Tetragonal LaCo6As2 from first principles

This crystal was derived from BaCu6As2 (P4/mmm) by replacing Cu by Co, then replacing Ba by La.

How was it computed?
We optimised the atoms and lattice with plane-wave PBEsol in VASP, keeping the symmetry. For comparison we relaxed it with the machine-learned potential PET-OMat-S.

Computing times, on virtual CPUs of a shared Intel Xeon server
Method | k-points | One run
PBEsol (VASP) | 9×9×3 | not given
r2SCAN (GPAW) | 9×9×3 | 4.6 min on 8 CPUs
r2SCAN (VASP) | 9×9×3 | not given
PET-OMat-S | n/a | under 1 s on 1 CPU
PBEsol+DMFT (w2dynamics) | 10×10×4 | not given
One run is the wall time to compute the 9-atom cell from scratch, at fixed geometry with those k-points, plus any analysis of its bands, orbitals and charges, which differs between methods. DMFT's k-points and times are for primitive cells, which can have fewer atoms, and one run covers its bands and all the iterations of its loop.

A machine-learned potential finds that this structure, once disturbed, distorts and gains at least 13 meV per atom. The anisotropy is the energy with the spins across an axis, as a mean over such directions, less that with them along it. Here that axis is the crystal's main axis of symmetry. It is the spin-orbit part alone, with no dipolar or shape energy, for a perfectly ordered crystal at 0 K, from the magnetic force theorem on a finer k-mesh than the one listed (in the first method, 17×17×8). In tests on 17 metals, PBEsol gave the measured sign for 16, but came within a factor of two for only 10. The spins were started parallel, and another order may lie lower.

What does the calculation predict?
Property | PBEsol | PET-OMat-S
Formation energy (eV/atom) | −0.342 | −0.304
Spin moment per atom (μB) | 0.95 | n/a
Volume per atom (Å³) | 14.00 | 14.65
Magnetocrystalline anisotropy (positive for an easy axis), in meV/atom | −0.086 | n/a

It has no band gap in PBEsol, and the states at the Fermi level are mainly Co d. r2SCAN in the program GPAW disagrees on the spin moment per atom, giving 1.24 μB. BLYP in the program Quantum ESPRESSO disagrees on the volume per atom, giving 15.71 Å³. Dynamical mean-field theory (PBEsol+DMFT in w2dynamics; U = 7.3 eV and J = 0.88 eV on Co d; a static U of 2 eV on As p; no 4f states) describes the paramagnet at 600 K. Such results depend on U and J, and some true Mott insulators stay metals. The paramagnet is a metal whose quasiparticles are damped, so its mass enhancement is rough. It has a mass enhancement of 2.7 and unscreened d moments of up to 1.3 μB.

What is known of its stability?
At 0 K, PET-OMat-S finds it unstable, with imaginary vibration in a supercell of 36 atoms (down to 39i cm⁻¹).

Where are the atoms?
The crystal is tetragonal, P4/mmm (No. 123), with a = 3.835 Å, c = 8.569 Å. Its sites are Co 1b (0, 0, 1/2), 1d (1/2, 1/2, 1/2), 4i (0, 1/2, 0.330); As 2h (1/2, 1/2, 0.177); La 1a (0, 0, 0).